Cubic HfPdCuGa from first principles

The starting structure is a calculated one from the Alexandria database (agm002370983).

Method
The geometry is from r2SCAN (our DFT code, 500 eV cutoff) under symmetry constraints. Single-point runs followed with RPA@r2SCAN (VASP). Values from the hybrid HSE06 (our DFT code) and PBEsol (our DFT code) follow a separate relaxation.

Computing times, on virtual CPUs of a shared AMD EPYC server
Method | k-points | One run
r2SCAN (our DFT code) | 10×10×10 | 28 s on 1 CPU
r2SCAN (GPAW) | 10×10×10 | not given
PBEsol (our DFT code) | 10×10×10 | 17 s on 1 CPU
TM (VASP) | 10×10×10 | not given
r2SCAN+SOC (our DFT code) | 10×10×10 | 2.5 min on 2 CPUs
HSE06 (our DFT code) | 8×8×8 | 36 s on 4 CPUs
RPA@r2SCAN (VASP) | n/a | not given
One run is the wall time to compute the 4-atom cell from scratch, at fixed geometry with those k-points, plus any analysis of its bands, orbitals and charges, which differs between methods. The RPA's time for a cell covers about twenty starts of its program, on the primitive cell and several k-meshes, which count as one run.

The RPA's numerical error is about 5 meV per atom in a crystal with a clear gap and 15 in one without, or at times three times that, so it doesn't resolve smaller differences. The Fermi velocity is from interpolated bands, which at times puts it 10 to 20% too low. HSE06 tends to make a metal's bands too wide and its moments too large, so a GGA is often nearer to measurement. The density of states is a broadened average over interpolated bands, and can be 20% or more from the value at the Fermi level itself.

Structure
The crystal is cubic (F-43m). Its primitive cell in POSCAR format:
HfPdCuGa
1.0
0 3.1356 3.1356
3.1356 0 3.1356
3.1356 3.1356 0
Cu Ga Pd Hf
1 1 1 1
Direct
0.25 0.25 0.25
0.5 0.5 0.5
0.75 0.75 0.75
0 0 0

Properties
Property | r2SCAN | HSE06 | PBEsol | RPA@r2SCAN
Formation energy (eV/atom) | −0.518 | −0.610 | −0.523 | −0.528
Volume per atom (Å³) | 15.42 | 15.60 | 15.19 | n/a
Bulk modulus (GPa) | 159 | 152 | 161 | n/a
Density of states at E_F (states/eV per atom) | 0.33 | 0.26 | 0.36 | n/a
Shear modulus (GPa) | 25 | 31 | 23 | n/a
Highest phonon at Γ (cm⁻¹) | n/a | 165 | 166 | n/a
Mean Fermi velocity (10⁵ m/s) | 5.5 | 6.2 | 5.2 | n/a

It has no band gap in r2SCAN. It has none in HSE06 either.

Stability
At 0 K, PBEsol finds no imaginary vibration at the zone centre, though the machine-learned potential PET-MAD-S 1.6 finds it unstable, with imaginary vibration in a supercell of 32 atoms (down to 36i cm⁻¹).